Relaxed structures: GaAlBN3

Hydrostatic pressure was applied to GaAlBN3. The atoms and the lattice relaxed at each pressure.

GaAlBN3 (P3m1), at 3 GPa, relaxed in r2SCAN:
{"group": "P3m1", "cell": {"a": 2.955, "c": 7.264}, "sites": [["Al", "1c", "2/3", "1/3", 0.6509], ["B", "1b", "1/3", "2/3", 0.3491], ["Ga", "1a", 0, 0, 0.0123], ["N", "1a", 0, 0, 0.277], ["N", "1b", "1/3", "2/3", 0.5567], ["N", "1c", "2/3", "1/3", 0.9041]]}

GaAlBN3 (P3m1), at 6 GPa, relaxed in r2SCAN:
{"group": "P3m1", "cell": {"a": 2.941, "c": 7.242}, "sites": [["Al", "1c", "2/3", "1/3", 0.651], ["B", "1b", "1/3", "2/3", 0.3488], ["Ga", "1a", 0, 0, 0.0126], ["N", "1a", 0, 0, 0.2771], ["N", "1b", "1/3", "2/3", 0.5566], ["N", "1c", "2/3", "1/3", 0.904]]}

GaAlBN3 (P3m1), at 9 GPa, relaxed in r2SCAN:
{"group": "P3m1", "cell": {"a": 2.929, "c": 7.221}, "sites": [["Al", "1c", "2/3", "1/3", 0.6511], ["B", "1b", "1/3", "2/3", 0.3485], ["Ga", "1a", 0, 0, 0.0128], ["N", "1a", 0, 0, 0.2772], ["N", "1b", "1/3", "2/3", 0.5565], ["N", "1c", "2/3", "1/3", 0.9039]]}

GaAlBN3 (P3m1), at 12 GPa, relaxed in r2SCAN:
{"group": "P3m1", "cell": {"a": 2.916, "c": 7.2}, "sites": [["Al", "1c", "2/3", "1/3", 0.6512], ["B", "1b", "1/3", "2/3", 0.3483], ["Ga", "1a", 0, 0, 0.0131], ["N", "1a", 0, 0, 0.2773], ["N", "1b", "1/3", "2/3", 0.5564], ["N", "1c", "2/3", "1/3", 0.9038]]}
